Relaxed structures: Ag7Cu3

Films of Ag7Cu3 with (110) faces were cut to different thicknesses. Each has the bulk's composition, and bare surfaces. Indices refer to the conventional cell of the ordered crystal (P4mm). On the cubic axes of the simpler crystal in which Cu and Ag aren't told apart, (110) is of the type {100}. The in-plane lattice was held at the bulk's, and all atoms relaxed.

Ag7Cu3 (P4mm), relaxed in PBEsol:
{"group": "P4mm", "cell": {"a": 2.835, "c": 18.746}, "sites": [["Ag", "1a", 0, 0, 0.3567], ["Ag", "1a", 0, 0, 0.5766], ["Ag", "1a", 0, 0, 0.7964], ["Ag", "1b", 0.5, 0.5, 0.0941], ["Ag", "1b", 0.5, 0.5, 0.4668], ["Ag", "1b", 0.5, 0.5, 0.6866], ["Ag", "1b", 0.5, 0.5, 0.9066], ["Cu", "1a", 0, 0, 0.0004], ["Cu", "1a", 0, 0, 0.1878], ["Cu", "1b", 0.5, 0.5, 0.2629]]}

The (110) surface of Ag7Cu3 (P4mm), 4.0 Å film, relaxed in r2SCAN:
20
Lattice="18.8736 0 0 0 4.0576 0 0 0 15.0046" pbc="T T F"
Ag 17.125 0 5.854
Ag 1.483 0 6.491
Ag 5.813 0 6.548
Ag 10.146 0 6.548
Ag 12.313 2.029 6.525
Cu 14.172 0 6.636
Ag 3.646 2.029 6.553
Ag 7.975 2.029 6.552
Cu 15.801 2.029 6.719
Cu 18.443 2.029 6.79
Cu 18.443 0 8.214
Cu 15.801 0 8.286
Cu 14.172 2.029 8.369
Ag 3.646 0 8.451
Ag 7.975 0 8.453
Ag 12.313 0 8.48
Ag 1.483 2.029 8.514
Ag 5.813 2.029 8.457
Ag 10.146 2.029 8.457
Ag 17.125 2.029 9.151

The (110) surface of Ag7Cu3 (P4mm), 4.0 Å film, relaxed in PBEsol:
20
Lattice="18.7457 0 0 0 4.0096 0 0 0 15.0046" pbc="T T F"
Ag 17.026 0 5.894
Ag 1.517 0 6.499
Ag 12.181 2.005 6.534
Ag 5.78 0 6.554
Ag 10.047 0 6.552
Cu 14.036 0 6.64
Ag 3.644 2.005 6.558
Ag 7.911 2.005 6.556
Cu 15.68 2.005 6.726
Cu 18.37 2.005 6.781
Cu 18.37 0 8.223
Cu 15.68 0 8.279
Ag 3.644 0 8.446
Ag 7.911 0 8.449
Cu 14.036 2.005 8.364
Ag 12.181 0 8.47
Ag 1.517 2.005 8.506
Ag 5.78 2.005 8.451
Ag 10.047 2.005 8.452
Ag 17.026 2.005 9.11

The (110) surface of Ag7Cu3 (P4mm), 6.0 Å film, relaxed in r2SCAN:
30
Lattice="18.8736 0 0 0 4.0576 0 0 0 17.0093" pbc="T T F"
Ag 17.024 0 6.427
Ag 12.238 2.029 6.414
Ag 1.696 0 6.494
Ag 5.945 0 6.495
Ag 10.119 0 6.471
Ag 3.848 2.029 6.482
Ag 8.03 2.029 6.49
Cu 15.254 2.029 6.539
Cu 13.948 0 6.574
Cu 18.817 2.029 6.715
Ag 3.86 0 8.505
Ag 8.042 0 8.505
Ag 12.124 0 8.505
Cu 15.341 0 8.505
Cu 18.794 0 8.505
Ag 1.829 2.029 8.505
Ag 5.943 2.029 8.505
Ag 10.119 2.029 8.505
Cu 13.872 2.029 8.505
Ag 16.99 2.029 8.505
Cu 18.817 2.029 10.294
Cu 13.948 0 10.435
Ag 1.696 0 10.516
Ag 5.945 0 10.514
Ag 10.119 0 10.538
Ag 3.848 2.029 10.527
Ag 8.03 2.029 10.519
Cu 15.254 2.029 10.471
Ag 17.024 0 10.582
Ag 12.238 2.029 10.595

The (110) surface of Ag7Cu3 (P4mm), 6.0 Å film, relaxed in PBEsol:
30
Lattice="18.7457 0 0 0 4.0096 0 0 0 17.0093" pbc="T T F"
Ag 1.742 0 6.51
Ag 5.897 0 6.508
Ag 9.998 0 6.488
Ag 16.959 0 6.467
Ag 3.842 2.005 6.495
Ag 7.947 2.005 6.504
Ag 12.082 2.005 6.458
Cu 13.806 0 6.627
Cu 15.175 2.005 6.594
Cu -0.001 2.005 6.704
Ag 3.853 0 8.505
Ag 7.954 0 8.505
Ag 11.975 0 8.505
Cu 15.264 0 8.505
Cu 18.729 0 8.505
Ag 1.852 2.005 8.505
Ag 5.898 2.005 8.505
Ag 9.993 2.005 8.505
Cu 13.735 2.005 8.505
Ag 16.939 2.005 8.505
Cu -0.001 2.005 10.306
Cu 13.806 0 10.383
Cu 15.175 2.005 10.415
Ag 1.742 0 10.5
Ag 5.897 0 10.502
Ag 9.998 0 10.521
Ag 16.959 0 10.542
Ag 3.842 2.005 10.515
Ag 7.947 2.005 10.505
Ag 12.082 2.005 10.552

The (110) surface of Ag7Cu3 (P4mm), 8.0 Å film, relaxed in r2SCAN:
40
Lattice="18.8736 0 0 0 4.0576 0 0 0 19.0139" pbc="T T F"
Ag 10.1 0 6.43
Ag 12.234 2.029 6.416
Ag 1.73 0 6.475
Ag 5.929 0 6.47
Ag 17.034 0 6.455
Ag 3.835 2.029 6.469
Ag 8.008 2.029 6.461
Cu 13.945 0 6.579
Cu 15.274 2.029 6.605
Cu 18.847 2.029 6.676
Ag 3.868 0 8.467
Ag 8.018 0 8.47
Ag 12.091 0 8.467
Cu 15.321 0 8.526
Cu 18.857 0 8.463
Ag 1.801 2.029 8.509
Ag 5.937 2.029 8.475
Ag 10.074 2.029 8.45
Cu 13.852 2.029 8.545
Ag 17.08 2.029 8.52
Ag 1.801 0 10.505
Ag 5.937 0 10.539
Cu 13.852 0 10.469
Ag 17.08 0 10.494
Ag 3.868 2.029 10.547
Ag 8.018 2.029 10.544
Ag 12.091 2.029 10.547
Cu 15.321 2.029 10.488
Ag 10.074 0 10.564
Cu 18.857 2.029 10.551
Cu 18.847 0 12.338
Cu 15.274 0 12.409
Cu 13.945 2.029 12.435
Ag 3.835 0 12.545
Ag 1.73 2.029 12.539
Ag 5.929 2.029 12.544
Ag 8.008 0 12.553
Ag 12.234 0 12.598
Ag 10.1 2.029 12.584
Ag 17.034 2.029 12.559

The (110) surface of Ag7Cu3 (P4mm), 8.0 Å film, relaxed in PBEsol:
40
Lattice="18.7457 0 0 0 4.0096 0 0 0 19.0139" pbc="T T F"
Ag 1.75 0 6.503
Ag 5.888 0 6.497
Ag 10.006 0 6.465
Ag 16.941 0 6.489
Ag 3.823 2.005 6.496
Ag 7.94 2.005 6.491
Ag 12.109 2.005 6.46
Cu 13.822 0 6.618
Cu 15.184 2.005 6.636
Cu 18.743 2.005 6.684
Cu 0.011 0 8.477
Ag 3.853 0 8.477
Ag 7.947 0 8.481
Ag 11.977 0 8.482
Cu 15.232 0 8.536
Ag 1.814 2.005 8.515
Ag 5.895 2.005 8.485
Ag 9.979 2.005 8.464
Ag 16.988 2.005 8.526
Cu 13.738 2.005 8.553
Ag 1.814 0 10.499
Ag 5.895 0 10.529
Cu 13.738 0 10.461
Ag 16.988 0 10.488
Cu 0.011 2.005 10.537
Ag 3.853 2.005 10.537
Ag 7.947 2.005 10.533
Ag 11.977 2.005 10.532
Cu 15.232 2.005 10.478
Ag 9.979 0 10.55
Cu 18.743 0 12.33
Cu 15.184 0 12.378
Cu 13.822 2.005 12.396
Ag 3.823 0 12.518
Ag 7.94 0 12.523
Ag 1.75 2.005 12.511
Ag 5.888 2.005 12.517
Ag 10.006 2.005 12.549
Ag 16.941 2.005 12.525
Ag 12.109 0 12.554
